Relaxed structures: CO2

In CO2, every O atom was replaced by S, Se or Te. Each began in the structure of CO2, and the atoms and the lattice relaxed within its symmetry.

CO2 (C2/c), relaxed in r2SCAN+D3(BJ) (our DFT code):
{"group": "C2/c", "cell": {"a": 6.101, "b": 6.12, "c": 5.033, "beta": 103.06}, "sites": [["C", "4d", 0.25, 0.25, 0.5], ["O", "8f", 0.2428, 0.3456, 0.6968]]}

CO2 (C2/c), relaxed in LDA (VASP):
{"group": "C2/c", "cell": {"a": 5.794, "b": 5.823, "c": 4.781, "beta": 103.98}, "sites": [["C", "4d", 0.25, 0.25, 0.5], ["O", "8f", 0.2428, 0.3489, 0.7102]]}

CO2 (C2/c), relaxed in optPBE-vdW (VASP):
{"group": "C2/c", "cell": {"a": 6.098, "b": 6.235, "c": 5.046, "beta": 100.96}, "sites": [["C", "4d", 0.25, 0.25, 0.5], ["O", "8f", 0.2424, 0.3445, 0.6999]]}

CS2 (C2/c), relaxed in r2SCAN+D3(BJ) (our DFT code):
{"group": "C2/c", "cell": {"a": 8.006, "b": 7.97, "c": 5.824, "beta": 121.28}, "sites": [["C", "4c", 0.25, 0.25, 0], ["S", "8f", 0.2249, 0.36, 0.1998]]}

CS2 (C2/c), relaxed in rVV10 (our DFT code):
{"group": "C2/c", "cell": {"a": 7.806, "b": 7.886, "c": 5.731, "beta": 120.11}, "sites": [["C", "4c", 0.25, 0.25, 0], ["S", "8f", 0.2229, 0.3605, 0.2059]]}

CS2 (C2/c), relaxed in LDA (VASP):
{"group": "C2/c", "cell": {"a": 7.516, "b": 7.558, "c": 5.505, "beta": 120.88}, "sites": [["C", "4c", 0.25, 0.25, 0], ["S", "8f", 0.2182, 0.3635, 0.209]]}

CS2 (C2/c), relaxed in optPBE-vdW (VASP):
{"group": "C2/c", "cell": {"a": 8.09, "b": 8.134, "c": 5.916, "beta": 120.28}, "sites": [["C", "4c", 0.25, 0.25, 0], ["S", "8f", 0.225, 0.3582, 0.1983]]}

CS2 (C2/c), relaxed in HSE06+D3(BJ) (our DFT code):
{"group": "C2/c", "cell": {"a": 7.916, "b": 7.978, "c": 5.794, "beta": 120.26}, "sites": [["C", "4c", 0.25, 0.25, 0], ["S", "8f", 0.2237, 0.3584, 0.2012]]}

CSe2 (C2/c), relaxed in r2SCAN+D3(BJ) (our DFT code):
{"group": "C2/c", "cell": {"a": 8.47, "b": 8.273, "c": 6.055, "beta": 123.43}, "sites": [["C", "4c", 0.25, 0.25, 0], ["Se", "8f", 0.2297, 0.3682, 0.2111]]}

CSe2 (C2/c), relaxed in rVV10 (our DFT code):
{"group": "C2/c", "cell": {"a": 8.328, "b": 8.238, "c": 5.931, "beta": 123.25}, "sites": [["C", "4c", 0.25, 0.25, 0], ["Se", "8f", 0.2286, 0.3703, 0.2183]]}

CSe2 (C2/c), relaxed in LDA (VASP):
{"group": "C2/c", "cell": {"a": 7.938, "b": 7.877, "c": 5.73, "beta": 122.92}, "sites": [["C", "4c", 0.25, 0.25, 0], ["Se", "8f", 0.2217, 0.3726, 0.2202]]}

CSe2 (C2/c), relaxed in optPBE-vdW (VASP):
{"group": "C2/c", "cell": {"a": 8.707, "b": 8.526, "c": 6.152, "beta": 123.44}, "sites": [["C", "4c", 0.25, 0.25, 0], ["Se", "8f", 0.2316, 0.3679, 0.2106]]}

CSe2 (C2/c), relaxed in HSE06+D3(BJ) (our DFT code):
{"group": "C2/c", "cell": {"a": 8.324, "b": 8.208, "c": 5.944, "beta": 123.46}, "sites": [["C", "4c", 0.25, 0.25, 0], ["Se", "8f", 0.2303, 0.368, 0.216]]}

CTe2 (Ibam), relaxed in r2SCAN+D3(BJ) (our DFT code):
{"group": "Ibam", "cell": {"a": 6.511, "b": 8.644, "c": 7.338}, "sites": [["C", "4d", 0, 0.5, 0], ["Te", "8j", 0.2368, 0.3703, 0]]}

CTe2 (Ibam), relaxed in rVV10 (our DFT code):
{"group": "Ibam", "cell": {"a": 6.421, "b": 8.6, "c": 7.21}, "sites": [["C", "4c", 0, 0, 0], ["Te", "8j", 0.2437, 0.1322, 0.5]]}

CTe2 (Ibam), relaxed in LDA (VASP):
{"group": "Ibam", "cell": {"a": 6.222, "b": 8.115, "c": 6.745}, "sites": [["C", "4c", 0, 0, 0], ["Te", "8j", 0.2498, 0.1384, 0.5]]}

CTe2 (Ibam), relaxed in optPBE-vdW (VASP):
{"group": "Ibam", "cell": {"a": 6.607, "b": 8.874, "c": 7.549}, "sites": [["C", "4c", 0, 0, 0], ["Te", "8j", 0.2351, 0.1295, 0.5]]}

CTe2 (Ibam), relaxed in HSE06+D3(BJ) (our DFT code):
{"group": "Ibam", "cell": {"a": 6.244, "b": 8.322, "c": 6.881}, "sites": [["C", "4c", 0, 0, 0], ["Te", "8j", 0.2478, 0.1324, 0.5]]}
